Relaxed structures: ZrTi3Se8

In a sheet of ZrTi3Se8, one Ti atom in 9 was replaced by Al or Sn. All runs used one cell of 36 atoms, in which the atoms and the in-plane lattice relaxed.

A sheet of ZrTi3Se8, relaxed in r2SCAN:
36
Lattice="-10.8855 6.2848 0 0 -12.5695 0 0 0 16.1526" pbc="T T F"
Se 0 -10.397 6.536
Se -5.51 -7.371 6.536
Se -1.747 -7.371 6.536
Se -3.629 -4.112 6.536
Se -9.138 -1.086 6.536
Se -5.376 -1.086 6.536
Se -1.881 -1.086 6.536
Se -7.257 2.173 6.536
Se -9.004 5.199 6.536
Se -7.257 -4.19 6.585
Se 0 -4.19 6.585
Se -3.629 2.095 6.585
Ti -1.814 -9.427 8.076
Ti -7.257 -6.285 8.076
Zr -3.629 -6.285 8.076
Ti 0 -6.285 8.076
Ti -9.071 -3.142 8.076
Ti -5.443 -3.142 8.076
Ti -1.814 -3.142 8.076
Zr -7.257 0 8.076
Ti -3.629 0 8.076
Zr 0 0 8.076
Ti -9.071 3.142 8.076
Ti -5.443 3.142 8.076
Se -3.629 -8.457 9.616
Se 0 -8.38 9.568
Se -9.004 -5.199 9.616
Se -5.51 -5.199 9.616
Se -1.747 -5.199 9.616
Se -7.257 -2.173 9.616
Se 0 -2.173 9.616
Se -3.629 -2.095 9.568
Se -9.138 1.086 9.616
Se -5.376 1.086 9.616
Se -1.881 1.086 9.616
Se -7.257 4.19 9.568

A sheet of ZrTi3Se8, relaxed in HSE06:
36
Lattice="-10.8482 6.2632 0 0 -12.5264 0 0 0 16.1526" pbc="T T F"
Se 0 -10.358 6.542
Se -5.494 -7.347 6.542
Se -1.738 -7.347 6.542
Se -3.616 -4.095 6.542
Se -9.11 -1.084 6.542
Se -5.354 -1.084 6.542
Se -1.878 -1.084 6.542
Se -7.232 2.168 6.542
Se -8.97 5.179 6.542
Se -7.232 -4.175 6.589
Se 0 -4.175 6.589
Se -3.616 2.088 6.589
Ti -1.808 -9.395 8.076
Ti -7.232 -6.263 8.076
Zr -3.616 -6.263 8.076
Ti 0 -6.263 8.076
Ti -9.04 -3.132 8.076
Ti -5.424 -3.132 8.076
Ti -1.808 -3.132 8.076
Zr -7.232 0 8.076
Ti -3.616 0 8.076
Zr 0 0 8.076
Ti -9.04 3.132 8.076
Ti -5.424 3.132 8.076
Se -3.616 -8.432 9.611
Se 0 -8.351 9.564
Se -8.97 -5.179 9.611
Se -5.494 -5.179 9.611
Se -1.738 -5.179 9.611
Se -7.232 -2.168 9.611
Se 0 -2.168 9.611
Se -3.616 -2.088 9.564
Se -9.11 1.084 9.611
Se -5.354 1.084 9.611
Se -1.878 1.084 9.611
Se -7.232 4.175 9.564

A sheet of ZrTi3Se8, relaxed in HSE12:
36
Lattice="-10.8512 6.2649 0 0 -12.5299 0 0 0 16.1526" pbc="T T F"
Se 0 -10.36 6.547
Se -5.496 -7.35 6.547
Se -1.738 -7.35 6.547
Se -3.617 -4.095 6.547
Se -9.113 -1.085 6.547
Se -5.355 -1.085 6.547
Se -1.879 -1.085 6.547
Se -7.234 2.17 6.547
Se -8.972 5.18 6.547
Se -7.234 -4.177 6.594
Se 0 -4.177 6.594
Se -3.617 2.088 6.594
Ti -1.809 -9.397 8.076
Ti -7.234 -6.265 8.076
Zr -3.617 -6.265 8.076
Ti 0 -6.265 8.076
Ti -9.043 -3.132 8.076
Ti -5.426 -3.132 8.076
Ti -1.809 -3.132 8.076
Zr -7.234 0 8.076
Ti -3.617 0 8.076
Zr 0 0 8.076
Ti -9.043 3.132 8.076
Ti -5.426 3.132 8.076
Se -3.617 -8.435 9.605
Se 0 -8.353 9.559
Se -8.972 -5.18 9.605
Se -5.496 -5.18 9.605
Se -1.738 -5.18 9.605
Se -7.234 -2.17 9.605
Se 0 -2.17 9.605
Se -3.617 -2.088 9.559
Se -9.113 1.085 9.605
Se -5.355 1.085 9.605
Se -1.879 1.085 9.605
Se -7.234 4.177 9.559

Al substituting for Ti in a sheet of ZrTi3Se8, 1 in 9, relaxed in r2SCAN:
36
Lattice="-10.8694 6.2621 0 -0.0116 -12.5442 0 0 0 16.1526" pbc="T T F"
Se -9 -7.364 6.538
Se -5.512 -7.367 6.535
Se -1.742 -7.347 6.529
Se -10.864 -4.111 6.529
Se -3.627 -4.106 6.538
Se -9.12 -1.086 6.521
Se -5.373 -1.094 6.536
Se -1.886 -1.084 6.535
Se -7.253 2.163 6.536
Se -7.241 -4.194 6.577
Se -0.003 -4.167 6.577
Se -3.633 2.082 6.603
Zr -0.028 -12.516 8.076
Al -1.821 -9.41 8.076
Ti -7.256 -6.279 8.076
Zr -3.615 -6.303 8.076
Ti -0.007 -6.286 8.066
Ti -9.078 -3.138 8.066
Ti -5.437 -3.147 8.076
Ti -1.815 -3.138 8.076
Zr -7.25 -0.007 8.076
Ti -3.624 0.01 8.087
Ti -9.063 3.133 8.076
Ti -5.422 3.125 8.087
Se -10.867 -2.095 9.549
Se -3.648 -8.447 9.624
Se -9 -5.191 9.617
Se -5.511 -5.194 9.615
Se -1.745 -5.192 9.617
Se -7.247 -2.176 9.617
Se -0.003 -2.17 9.615
Se -3.628 -2.108 9.575
Se -9.127 1.081 9.617
Se -5.381 1.073 9.631
Se -1.889 1.071 9.624
Se -7.259 4.181 9.575

Al substituting for Ti in a sheet of ZrTi3Se8, 1 in 9, relaxed in PBEsol:
36
Lattice="-10.6513 6.1293 0 -0.0175 -12.289 0 0 0 16.1526" pbc="T T F"
Se -8.824 -7.218 6.519
Se -5.409 -7.222 6.516
Se -1.704 -7.19 6.502
Se -10.641 -4.03 6.502
Se -3.556 -4.023 6.519
Se -8.939 -1.068 6.502
Se -5.266 -1.078 6.514
Se -1.852 -1.063 6.516
Se -7.112 2.118 6.514
Se -7.096 -4.113 6.558
Se -3.569 2.032 6.584
Se -10.655 2.05 6.558
Zr -0.036 -12.257 8.076
Al -1.79 -9.219 8.076
Ti -7.115 -6.155 8.076
Zr -3.544 -6.181 8.076
Ti -8.886 -3.076 8.068
Ti -5.328 -3.091 8.076
Ti -1.781 -3.075 8.076
Ti -10.652 -0.018 8.068
Zr -7.107 -0.01 8.076
Ti -3.562 -0.003 8.085
Ti -8.886 3.071 8.076
Ti -5.328 3.056 8.085
Se -8.822 -5.087 9.636
Se -5.407 -5.091 9.634
Se -1.71 -5.087 9.636
Se -10.644 -2.053 9.568
Se -7.102 -2.138 9.638
Se -3.559 -2.071 9.594
Se -0.006 -2.127 9.634
Se -8.947 1.058 9.638
Se -7.117 4.093 9.594
Se -3.59 -8.279 9.651
Se -5.275 1.047 9.651
Se -1.858 1.04 9.651

Al substituting for Ti in a sheet of ZrTi3Se8, 1 in 9, relaxed in HSE06:
36
Lattice="-10.8144 6.2314 0 -0.0107 -12.4812 0 0 0 16.1526" pbc="T T F"
Se -8.95 -7.328 6.539
Se -5.486 -7.333 6.536
Se -1.73 -7.305 6.527
Se -10.803 -4.09 6.527
Se -3.609 -4.081 6.539
Se -9.076 -1.082 6.52
Se -5.342 -1.09 6.538
Se -1.88 -1.079 6.536
Se -7.217 2.156 6.538
Se -7.202 -4.174 6.577
Se -0.002 -4.144 6.577
Se -3.619 2.069 6.604
Zr -0.028 -12.451 8.076
Ti -5.405 -9.371 8.09
Al -1.811 -9.362 8.076
Zr -3.595 -6.274 8.076
Ti -0.008 -6.254 8.063
Ti -7.218 -6.247 8.076
Ti -9.032 -3.123 8.063
Ti -5.409 -3.13 8.076
Ti -1.806 -3.122 8.076
Zr -7.213 -0.006 8.076
Ti -3.604 0.011 8.09
Ti -9.017 3.118 8.076
Se -10.807 -2.081 9.549
Se -3.634 -8.404 9.626
Se -8.951 -5.161 9.616
Se -5.487 -5.165 9.613
Se -1.732 -5.165 9.616
Se -7.21 -2.168 9.615
Se -0.003 -2.163 9.613
Se -3.609 -2.1 9.576
Se -9.084 1.078 9.615
Se -5.35 1.07 9.633
Se -1.882 1.061 9.626
Se -7.224 4.162 9.576

Sn substituting for Ti in a sheet of ZrTi3Se8, 1 in 9, relaxed in r2SCAN:
36
Lattice="-10.9689 6.3236 0 -0.0081 -12.6611 0 0 0 16.1526" pbc="T T F"
Se -1.755 -7.297 6.487
Se -10.859 -4.204 6.487
Se -3.663 -4.13 6.547
Se -9.191 -1.088 6.534
Se -5.428 -1.109 6.546
Se -7.329 2.182 6.546
Se -9.062 5.221 6.547
Se -5.564 -7.434 6.557
Se -7.286 -4.237 6.574
Se -1.905 -1.097 6.557
Se -10.966 2.137 6.574
Se -3.756 2.05 6.587
Sn -1.835 -9.497 8.076
Ti -7.319 -6.335 8.076
Zr -3.667 -6.323 8.076
Ti -9.077 -3.17 8.054
Ti -5.479 -3.185 8.076
Ti -1.831 -3.166 8.076
Ti -3.693 -0.062 8.098
Zr -7.315 -0.005 8.076
Ti -10.937 0.052 8.054
Ti -9.151 3.175 8.076
Ti -5.553 3.161 8.098
Zr -10.963 6.314 8.076
Se -9.075 -5.236 9.596
Se -5.568 -5.23 9.605
Se -1.757 -5.236 9.596
Se -7.302 -2.191 9.607
Se -10.874 -2.06 9.566
Se -3.664 -2.146 9.578
Se -9.202 1.1 9.607
Se -5.44 1.078 9.619
Se -10.968 4.121 9.605
Se -7.345 4.228 9.578
Se -3.78 -8.466 9.666
Se -1.907 0.964 9.666

Sn substituting for Ti in a sheet of ZrTi3Se8, 1 in 9, relaxed in PBEsol:
36
Lattice="-10.7318 6.1864 0 -0.0083 -12.3872 0 0 0 16.1526" pbc="T T F"
Se -5.446 -7.282 6.535
Se -1.71 -7.111 6.457
Se -7.116 -4.152 6.546
Se -10.596 -4.122 6.457
Se -3.582 -4.036 6.522
Se -8.99 -1.063 6.502
Se -5.313 -1.091 6.52
Se -1.871 -1.07 6.535
Se -10.729 2.104 6.546
Se -7.176 2.136 6.52
Se -8.86 5.107 6.522
Se -3.704 1.989 6.575
Ti -8.87 -3.101 8.044
Ti -10.695 0.06 8.044
Sn -1.796 -9.292 8.076
Ti -7.161 -6.198 8.076
Zr -3.589 -6.185 8.076
Ti -5.361 -3.117 8.076
Ti -1.791 -3.098 8.076
Ti -3.62 -0.07 8.109
Zr -7.157 -0.005 8.076
Ti -8.954 3.107 8.076
Ti -5.445 3.092 8.109
Zr -10.725 6.175 8.076
Se -8.877 -5.115 9.618
Se -5.454 -5.117 9.631
Se -1.711 -5.126 9.618
Se -0.001 -2.16 9.631
Se -7.139 -2.145 9.633
Se -3.586 -2.114 9.606
Se -10.611 -1.999 9.577
Se -9.002 1.082 9.633
Se -7.198 4.143 9.606
Se -3.727 -8.275 9.696
Se -1.873 0.915 9.696
Se -5.325 1.053 9.651

Sn substituting for Ti in a sheet of ZrTi3Se8, 1 in 9, relaxed in HSE06:
36
Lattice="-10.9283 6.3026 0 -0.0059 -12.6155 0 0 0 16.1526" pbc="T T F"
Se -1.744 -7.275 6.49
Se -10.819 -4.182 6.49
Se -9.16 -1.085 6.541
Se -5.404 -1.106 6.549
Se -7.3 2.179 6.549
Se -5.545 -7.408 6.56
Se -7.259 -4.221 6.578
Se -3.649 -4.114 6.552
Se -1.9 -1.095 6.56
Se -3.738 2.046 6.59
Se -10.925 2.13 6.578
Se -9.028 5.203 6.552
Sn -1.826 -9.462 8.076
Ti -7.29 -6.311 8.076
Zr -3.649 -6.306 8.076
Ti -9.039 -3.157 8.058
Ti -5.455 -3.177 8.076
Ti -1.823 -3.155 8.076
Ti -3.681 -0.063 8.095
Zr -7.287 -0.003 8.076
Ti -10.894 0.057 8.058
Ti -5.536 3.15 8.095
Ti -9.12 3.17 8.076
Zr -10.926 6.299 8.076
Se -9.036 -5.214 9.592
Se -5.547 -5.21 9.6
Se -1.746 -5.215 9.592
Se -7.275 -2.186 9.603
Se -10.837 -2.053 9.563
Se -3.65 -2.137 9.575
Se -9.171 1.099 9.603
Se -5.415 1.078 9.612
Se -10.926 4.107 9.6
Se -7.316 4.214 9.575
Se -3.762 -8.44 9.662
Se -1.903 0.966 9.662

Sn substituting for Ti in a sheet of ZrTi3Se8, 1 in 9, relaxed in HSE12:
36
Lattice="-10.9285 6.3025 0 -0.0061 -12.6156 0 0 0 16.1526" pbc="T T F"
Se -1.744 -7.279 6.497
Se -10.823 -4.18 6.497
Se -9.162 -1.086 6.546
Se -5.546 -7.408 6.565
Se -7.26 -4.22 6.583
Se -3.649 -4.114 6.557
Se -5.403 -1.106 6.555
Se -1.901 -1.095 6.565
Se -3.736 2.047 6.594
Se -10.926 2.129 6.583
Se -7.3 2.18 6.555
Se -9.028 5.202 6.557
Sn -1.826 -9.463 8.076
Ti -7.291 -6.311 8.076
Zr -3.649 -6.305 8.076
Ti -9.043 -3.157 8.058
Ti -5.457 -3.175 8.076
Ti -1.823 -3.155 8.076
Ti -3.679 -0.06 8.095
Zr -7.288 -0.003 8.076
Ti -10.897 0.053 8.058
Ti -9.118 3.168 8.076
Ti -5.532 3.15 8.095
Zr -10.926 6.298 8.076
Se -9.036 -5.214 9.588
Se -5.547 -5.209 9.595
Se -1.746 -5.215 9.588
Se -7.275 -2.187 9.598
Se -10.84 -2.054 9.558
Se -3.65 -2.136 9.569
Se -9.173 1.099 9.598
Se -5.414 1.079 9.607
Se -10.926 4.107 9.595
Se -7.315 4.213 9.569
Se -3.759 -8.443 9.656
Se -1.903 0.97 9.656
